Computed properties of Hf3Ta3Ti2 (Pmmm)

Hf3Ta3Ti2 was derived from Ta3Nb (Cmmm; itself made from Ta by substitution) by replacing Nb by Ti, then making a 1 + 1 superlattice of Ta and Hf (010) planes ({110} on the underlying cubic axes).

How was it computed?
Structure relaxed by PBE in the program VASP. Also run on that structure: rSCAN (VASP) and all-electron LDA (FLEUR). Relaxed separately: the machine-learned potential MACE-MPA-0.

Computing times, on virtual CPUs of a shared server
Method | k-points | One run
PBE (VASP) | 11×8×4 | not given
LDA (FLEUR) | 11×8×4 | 17 min on 8 CPUs
rSCAN (VASP) | 11×8×4 | not given
MACE-MPA-0 | n/a | under 1 s on 1 CPU
One run is the wall time to compute the 8-atom cell from scratch, at fixed geometry with those k-points, plus any analysis of its bands, orbitals and charges, which differs between methods.

A machine-learned potential finds that this structure, once disturbed, distorts and gains at least 35 meV per atom. The density of states is a broadened average over interpolated bands, and can be 20% or more from the value at the Fermi level itself. The spins were started parallel, and another order may lie lower.

Where are the atoms?
Orthorhombic, Pmmm (No. 47), with a = 3.461 Å, b = 4.793 Å, c = 9.357 Å
Ti 1d (1/2, 0, 1/2), 1g (0, 1/2, 1/2)
Hf 2q (0, 0, 0.262), 1b (1/2, 0, 0)
Ta 2t (1/2, 1/2, 0.246), 1e (0, 1/2, 0)

What does the calculation predict?
Property | Method and value
Formation energy (eV/atom) | PBE gives 0.153, MACE-MPA-0 gives 0.127
Spin moment per atom (μB) | PBE gives 0.17, rSCAN gives 0.30, LDA gives 0.00
Volume per atom (Å³) | PBE gives 19.40, MACE-MPA-0 gives 19.29
Bulk modulus (GPa) | MACE-MPA-0 gives 135
Density of states within 0.4 eV of E_F (states/eV per atom) | PBE gives 1.71, rSCAN gives 1.49, LDA gives 1.77

It has no band gap in PBE, and the states at the Fermi level are mainly Ti d, Ta d and Hf d.

What is known of its stability?
At 0 K, MACE-MPA-0 finds it unstable, with imaginary vibration at the zone centre (down to 82i cm⁻¹). In PBE it is unstable against its elements.